Relaxed structures: NiY2O4

In NiY2O4, every Y atom was replaced by Sc, Ga or In. Each began in the structure of NiY2O4, and the atoms and the lattice relaxed within its symmetry.

NiSc2O4 (I4/mmm), spin-polarized, unstable to distortion according to a learned potential, relaxed in PBEsol (VASP) (doubtful):
{"group": "I4/mmm", "cell": {"a": 3.638, "c": 10.995}, "sites": [["Ni", "2a", 0, 0, 0], ["O", "4c", 0, 0.5, 0], ["O", "4e", 0, 0, 0.1884], ["Sc", "4e", 0, 0, 0.3637]]}

NiGa2O4 (I4/mmm), spin-polarized, unstable to distortion according to a learned potential, relaxed in PBEsol (VASP) (doubtful):
{"group": "I4/mmm", "cell": {"a": 3.733, "c": 10.232}, "sites": [["Ga", "4e", 0, 0, 0.3618], ["Ni", "2a", 0, 0, 0], ["O", "4c", 0, 0.5, 0], ["O", "4e", 0, 0, 0.1868]]}

NiIn2O4 (I4/mmm), spin-polarized, unstable to distortion according to a learned potential, relaxed in PBEsol (VASP) (doubtful):
{"group": "I4/mmm", "cell": {"a": 3.711, "c": 11.414}, "sites": [["In", "4e", 0, 0, 0.3593], ["Ni", "2a", 0, 0, 0], ["O", "4c", 0, 0.5, 0], ["O", "4e", 0, 0, 0.1768]]}

NiIn2O4 (I4/mmm), held on the lattice of NiY2O4, spin-polarized, relaxed in r2SCAN (VASP):
{"group": "I4/mmm", "cell": {"a": 3.773, "c": 11.756}, "sites": [["In", "4e", 0, 0, 0.3599], ["Ni", "2a", 0, 0, 0], ["O", "4c", 0, 0.5, 0], ["O", "4e", 0, 0, 0.1825]]}

NiIn2O4 (I4/mmm), held on the lattice of NiY2O4, spin-polarized, relaxed in PBEsol (VASP) (doubtful):
{"group": "I4/mmm", "cell": {"a": 3.66, "c": 11.993}, "sites": [["In", "4e", 0, 0, 0.3573], ["Ni", "2a", 0, 0, 0], ["O", "4c", 0, 0.5, 0], ["O", "4e", 0, 0, 0.1789]]}
